Relaxed structures: Ag7Pb3

Hydrostatic pressure was applied to Ag7Pb3. The atoms and the lattice relaxed at each pressure.

Ag7Pb3 (C2/m), at 2.5 GPa, relaxed in r2SCAN:
{"group": "C2/m", "cell": {"a": 15.655, "b": 4.279, "c": 6.168, "beta": 102.91}, "sites": [["Ag", "2a", 0, 0, 0], ["Ag", "4i", 0.0942, 0.5, 0.8079], ["Ag", "4i", 0.0994, 0.5, 0.3094], ["Ag", "4i", 0.1997, 0, 0.5993], ["Pb", "2c", 0, 0, 0.5], ["Pb", "4i", 0.1946, 0, 0.1156]]}

Ag7Pb3 (C2/m), at 2.5 GPa, relaxed in PBEsol:
{"group": "C2/m", "cell": {"a": 15.471, "b": 4.233, "c": 6.088, "beta": 102.97}, "sites": [["Ag", "2a", 0, 0, 0], ["Ag", "4i", 0.0948, 0.5, 0.8066], ["Ag", "4i", 0.0993, 0.5, 0.3085], ["Ag", "4i", 0.1995, 0, 0.6002], ["Pb", "2c", 0, 0, 0.5], ["Pb", "4i", 0.1947, 0, 0.1161]]}

Ag7Pb3 (C2/m), at 2.5 GPa, relaxed in HSE06:
{"group": "C2/m", "cell": {"a": 15.731, "b": 4.291, "c": 6.185, "beta": 102.74}, "sites": [["Ag", "2a", 0, 0, 0], ["Ag", "4i", 0.0958, 0.5, 0.8066], ["Ag", "4i", 0.0985, 0.5, 0.3078], ["Ag", "4i", 0.1998, 0, 0.6005], ["Pb", "2c", 0, 0, 0.5], ["Pb", "4i", 0.1945, 0, 0.115]]}

Ag7Pb3 (C2/m), at 5 GPa, relaxed in r2SCAN:
{"group": "C2/m", "cell": {"a": 15.526, "b": 4.234, "c": 6.11, "beta": 102.78}, "sites": [["Ag", "2a", 0, 0, 0], ["Ag", "4i", 0.095, 0.5, 0.8069], ["Ag", "4i", 0.0991, 0.5, 0.3084], ["Ag", "4i", 0.1996, 0, 0.5998], ["Pb", "2c", 0, 0, 0.5], ["Pb", "4i", 0.1946, 0, 0.1156]]}

Ag7Pb3 (C2/m), at 5 GPa, relaxed in PBEsol:
{"group": "C2/m", "cell": {"a": 15.354, "b": 4.193, "c": 6.038, "beta": 102.86}, "sites": [["Ag", "2a", 0, 0, 0], ["Ag", "4i", 0.0955, 0.5, 0.8059], ["Ag", "4i", 0.0991, 0.5, 0.3078], ["Ag", "4i", 0.1994, 0, 0.6006], ["Pb", "2c", 0, 0, 0.5], ["Pb", "4i", 0.1947, 0, 0.1159]]}

Ag7Pb3 (C2/m), at 5 GPa, relaxed in HSE06:
{"group": "C2/m", "cell": {"a": 15.587, "b": 4.244, "c": 6.124, "beta": 102.64}, "sites": [["Ag", "2a", 0, 0, 0], ["Ag", "4i", 0.0964, 0.5, 0.806], ["Ag", "4i", 0.0983, 0.5, 0.3073], ["Ag", "4i", 0.1996, 0, 0.6009], ["Pb", "2c", 0, 0, 0.5], ["Pb", "4i", 0.1945, 0, 0.115]]}

Ag7Pb3 (C2/m), at 7.5 GPa, relaxed in r2SCAN:
{"group": "C2/m", "cell": {"a": 15.411, "b": 4.198, "c": 6.06, "beta": 102.7}, "sites": [["Ag", "2a", 0, 0, 0], ["Ag", "4i", 0.0956, 0.5, 0.8063], ["Ag", "4i", 0.0989, 0.5, 0.3078], ["Ag", "4i", 0.1995, 0, 0.6003], ["Pb", "2c", 0, 0, 0.5], ["Pb", "4i", 0.1947, 0, 0.1155]]}

Ag7Pb3 (C2/m), at 7.5 GPa, relaxed in PBEsol:
{"group": "C2/m", "cell": {"a": 15.252, "b": 4.159, "c": 5.994, "beta": 102.75}, "sites": [["Ag", "2a", 0, 0, 0], ["Ag", "4i", 0.0959, 0.5, 0.8055], ["Ag", "4i", 0.0989, 0.5, 0.3074], ["Ag", "4i", 0.1994, 0, 0.601], ["Pb", "2c", 0, 0, 0.5], ["Pb", "4i", 0.1947, 0, 0.1157]]}

Ag7Pb3 (C2/m), at 7.5 GPa, relaxed in HSE06:
{"group": "C2/m", "cell": {"a": 15.464, "b": 4.204, "c": 6.07, "beta": 102.54}, "sites": [["Ag", "2a", 0, 0, 0], ["Ag", "4i", 0.0968, 0.5, 0.8056], ["Ag", "4i", 0.0982, 0.5, 0.307], ["Ag", "4i", 0.1996, 0, 0.6012], ["Pb", "2c", 0, 0, 0.5], ["Pb", "4i", 0.1945, 0, 0.1149]]}

Ag7Pb3 (C2/m), at 10 GPa, relaxed in r2SCAN:
{"group": "C2/m", "cell": {"a": 15.31, "b": 4.164, "c": 6.016, "beta": 102.62}, "sites": [["Ag", "2a", 0, 0, 0], ["Ag", "4i", 0.096, 0.5, 0.8058], ["Ag", "4i", 0.0988, 0.5, 0.3075], ["Ag", "4i", 0.1994, 0, 0.6007], ["Pb", "2c", 0, 0, 0.5], ["Pb", "4i", 0.1947, 0, 0.1154]]}

Ag7Pb3 (C2/m), at 10 GPa, relaxed in PBEsol:
{"group": "C2/m", "cell": {"a": 15.16, "b": 4.128, "c": 5.954, "beta": 102.68}, "sites": [["Ag", "2a", 0, 0, 0], ["Ag", "4i", 0.0963, 0.5, 0.8051], ["Ag", "4i", 0.0988, 0.5, 0.3072], ["Ag", "4i", 0.1993, 0, 0.6012], ["Pb", "2c", 0, 0, 0.5], ["Pb", "4i", 0.1947, 0, 0.1155]]}

Ag7Pb3 (C2/m), at 10 GPa, relaxed in HSE06:
{"group": "C2/m", "cell": {"a": 15.358, "b": 4.167, "c": 6.024, "beta": 102.42}, "sites": [["Ag", "2a", 0, 0, 0], ["Ag", "4i", 0.0971, 0.5, 0.8052], ["Ag", "4i", 0.0981, 0.5, 0.3068], ["Ag", "4i", 0.1996, 0, 0.6015], ["Pb", "2c", 0, 0, 0.5], ["Pb", "4i", 0.1945, 0, 0.1147]]}
